Triclinic Nb4As3P from first principles

This crystal was derived from Nb4As3P (Cm; itself made from NbAs by substitution) by rearranging the P and As atoms into a pattern of space group P1.

r2SCAN: meta-GGA DFT (our DFT code), gave the structure
PBEsol: plane-wave DFT (our DFT code), relaxed for itself
SevenNet-0: machine-learned potential, relaxed for itself

Computing times, on virtual CPUs of a shared Intel Xeon (Granite Rapids) server
Method | k-points | One run
r2SCAN (our DFT code) | 5×5×5 | 4.5 min on 6 CPUs
r2SCAN (VASP) | 5×5×5 | not given
PBEsol (our DFT code) | 5×5×5 | 5.7 min on 2 CPUs
r2SCAN+D3(BJ)-ATM (our DFT code) | 5×5×5 | 4 min on 2 CPUs
HSE06 (our DFT code) | 3×3×3 | 2 min on 16 CPUs
SevenNet-0 | n/a | under 1 s on 1 CPU
One run is the wall time to compute the 16-atom cell from scratch, at fixed geometry with those k-points, plus any analysis of its bands, orbitals and charges, which differs between methods.

The formation energy's elemental references include orthorhombic P.

The crystal is triclinic (P1). Its primitive cell in extended XYZ format, in Å:
16
Lattice="6.0918 1.7134 0.0002 -0.0005 6.8553 0.0006 -1.9307 -3.427 6.5804" pbc="T T T"
P 2.307 -0.001 6.026
P -0.019 3.428 3.571
As 2.322 3.43 6.042
As -0.056 0 3.563
As 0.946 6.855 0.304
As 0.939 3.428 0.243
As 3.236 -0.005 2.733
As 3.237 3.432 2.749
Nb 4.635 -0.041 4.932
Nb -1.413 1.758 4.915
Nb 1.822 5.144 4.147
Nb 1.825 1.711 4.143
Nb -0.463 5.103 1.685
Nb 5.606 3.462 1.645
Nb 2.847 5.112 0.794
Nb 2.845 1.744 0.799

At 0 K, SevenNet-0 finds no imaginary vibration in a supercell of 64 atoms. In r2SCAN another ordering, of space group Cm, lies 5 meV/atom lower.

Method | Formation energy (eV/atom) | Volume per atom (Å³) | Bulk modulus (GPa)
r2SCAN | −0.869 | 17.18 | n/a
PBEsol | −0.836 | 16.74 | n/a
SevenNet-0 | −0.690 | 17.56 | 145

It has no band gap in r2SCAN.